Computed properties of InGaBN3 (I4mm)

InGaBN3 was modelled from InGaAlN3 (I4mm; itself made from InN by substitution) by replacing Al by B.

PBE: plane-wave DFT, gave the structure
SevenNet-0: machine-learned potential, relaxed for itself
r2SCAN: meta-GGA DFT, relaxed for itself

Computing times, on virtual CPUs of a shared Intel Xeon (Granite Rapids) server
Method | k-points | One run
PBE | 12×12×12 | 58 s on 1 CPU
r2SCAN | 12×12×12 | 48 s on 1 CPU
SevenNet-0 | n/a | under 1 s on 1 CPU
One run is the wall time to compute the 6-atom cell from scratch, at fixed geometry with those k-points, plus any analysis of its bands, orbitals and charges, which differs between methods.

A machine-learned potential finds that this structure, once disturbed, distorts and gains at least 746 meV per atom. The density of states is a broadened average over interpolated bands, and can be 20% or more from the value at the Fermi level itself.

data_InGaBN3
_symmetry_space_group_name_H-M 'I4mm'
_symmetry_Int_Tables_number 107
_cell_length_a 2.906
_cell_length_b 2.906
_cell_length_c 14.892
_cell_angle_alpha 90
_cell_angle_beta 90
_cell_angle_gamma 90
loop_
_atom_site_label
_atom_site_fract_x
_atom_site_fract_y
_atom_site_fract_z
N1 0 0 0.2102
N2 0 0 0.8412
N3 0 0 0.5129
B1 0 0 0.3069
Ga1 0 0 0.9708
In1 0 0 0.658

Property | PBE | SevenNet-0 | r2SCAN
Formation energy (eV/atom) | 0.545 | 0.320 | n/a
Volume per atom (Å³) | 10.48 | 10.38 | 10.19
Density of states at E_F (states/eV per atom) | 0.13 | n/a | 0.11

It has no band gap in PBE, and the states at the Fermi level are mainly N p.

At 0 K, SevenNet-0 finds it unstable, with imaginary vibration at the zone centre (down to 768i cm⁻¹). In PBE it is unstable against its elements.